LiSnSb (Cmc21)

LiSnSb was derived from LiZnSb (P63mc) by replacing Zn by Sn.

Method
PBEsol: plane-wave DFT (VASP), gave the structure
PET-OMAD-S: machine-learned potential, relaxed for itself

Computing times, on virtual CPUs of a shared server
Method | k-points | One run
PBEsol (VASP) | 9×9×5 | 2.3 min on 1 CPU
PET-OMAD-S | n/a | under 1 s on 1 CPU
One run is the wall time to compute the 6-atom cell from scratch, at fixed geometry with those k-points, plus any analysis of its bands, orbitals and charges, which differs between methods.

The cell's proportions changed by 49% as it relaxed. The density of states is a broadened average over interpolated bands, and can be 20% or more from the value at the Fermi level itself.

Structure
The crystal is orthorhombic (Cmc21). Its primitive cell in extended XYZ format, in Å:
6
Lattice="4.2668 0 0 -2.1334 -5.2411 0 0 0 -6.5412" pbc="T T T"
Li 2.133 -4.826 -5.281
Li 0 -0.415 -2.01
Sn 0 -3.574 -3.462
Sn 2.133 -1.667 -0.192
Sb 2.133 -1.448 -3.809
Sb 0 -3.793 -0.539

Stability
At 0 K, PET-OMAD-S finds a vibration that is very soft or unstable.

Properties
Property | Method and value
Formation energy (eV/atom) | PBEsol gives −0.245, PET-OMAD-S gives −0.248
Volume per atom (Å³) | PBEsol gives 24.38, PET-OMAD-S gives 24.32
Bulk modulus (GPa) | PET-OMAD-S gives 36
Density of states at E_F (states/eV per atom) | PBEsol gives 0.29

It has no band gap in PBEsol, and the states at the Fermi level are mainly Sn p and Sb p.